Crystal record: Er3V2MnGe6 (Cmmm)

The starting structure is that of LuMnGe2 (Cmmm), with Lu replaced by Er, and the Mn on one of its sites replaced by V.

VASP relaxed the atoms and the lattice in PBE, with PBE PAW potentials (V_pv, Mn_pv, Ge_d, Er_3), a 520 eV cutoff, Gaussian smearing of 0.1 eV and 5×5×3 k-points along the computed cell's own vectors. The spins are collinear and spin–orbit coupling is left out, so no moment has an orbital part. An atom's moment is the part within a sphere round it, so the atoms' moments needn't add up to the cell's. In a test, such moments on V to Ni lay typically 0.2 to 0.4 μB from measured ordered moments. In a test, a search of spin orders like the one below ended with antiparallel spins for three in four known antiferromagnets, and with parallel ones for seven in eight ferromagnets.

Computing times, on virtual CPUs of a shared server
Method | k-points | Work | Runs | Total CPU time
PBE (VASP) | 5×5×3 | 1 cell of 24 atoms, relaxed | 7 | 23 h
A total includes any relaxation, mostly from another method's geometry, and further runs for band edges, spin states, other properties or references, whose cells and meshes can differ.

The 4f electrons of Er are frozen in the core, as in Er³⁺, so no computed moment includes theirs. By Hund's rules the free ion has 9 μB, from spin and orbit together, and a crystal's field can lower that. The PBE formation energy is against the pure elements, each relaxed by the same method, and has no fitted corrections. In a test on known compounds, such values lay typically 0.05 eV per atom from measured enthalpies, and over 0.18 in one case of ten. It doesn't show whether the crystal is stable against other compounds.

Property | Method and value
Net spin moment of the 24-atom cell, without the 4f electrons of Er | PBE gives 0.00 μB
Formation energy | PBE gives −0.539 eV/atom
Volume | PBE gives 18.01 Å³ per atom

In PBE the state given has antiparallel spins that cancel, and no gap or one of under 0.1 eV. Its spins started with sizes of 4 μB on Mn. The crystal was first relaxed from a start with parallel spins, and one other pattern of signs was then tried at that geometry. That lay 39 meV per atom of Mn below the first state, so it was relaxed in its turn and is the one given. The first had parallel spins, with a net moment of 5.28 μB for this cell. An order that wasn't tried may lie lower. The relaxation kept the symmetry of the atoms and their starting spins. Any distortions of under 0.02 Å were then averaged out.

The crystal is orthorhombic (Cmmm). Its 24-atom cell in JSON:
{"lattice_angstrom": [[2.7491, -9.4659, 0.0], [2.7491, 9.4659, 0.0], [0.0, 0.0, 8.3045]], "species": ["V", "V", "V", "V", "Mn", "Mn", "Ge", "Ge", "Ge", "Ge", "Ge", "Ge", "Ge", "Ge", "Ge", "Ge", "Ge", "Ge", "Er", "Er", "Er", "Er", "Er", "Er"], "fractional": [[0.5, 0.0, 0.7467], [0.0, 0.5, 0.7467], [0.5, 0.0, 0.2533], [0.0, 0.5, 0.2533], [0.5, 0.5, 0.2477], [0.5, 0.5, 0.7523], [0.2031, 0.7969, 0.5], [0.7969, 0.2031, 0.5], [0.6377, 0.3623, 0.1557], [0.6377, 0.3623, 0.8443], [0.3623, 0.6377, 0.1557], [0.3623, 0.6377, 0.8443], [0.24, 0.24, 0.0], [0.76, 0.76, 0.0], [0.2445, 0.2445, 0.5], [0.7555, 0.7555, 0.5], [0.2162, 0.7838, 0.0], [0.7838, 0.2162, 0.0], [0.0941, 0.9059, 0.2504], [0.9059, 0.0941, 0.7496], [0.9059, 0.0941, 0.2504], [0.0941, 0.9059, 0.7496], [0.3605, 0.6395, 0.5], [0.6395, 0.3605, 0.5]]}

Spin moments in μB, without the 4f electrons of Er, in the same order of atoms:
PBE: 0.12 0.12 −0.12 −0.12 2.32 −2.32 0.00 0.00 −0.01 0.01 −0.01 0.01 0.00 0.00 0.00 0.00 0.00 0.00 −0.08 0.08 −0.08 0.08 0.00 0.00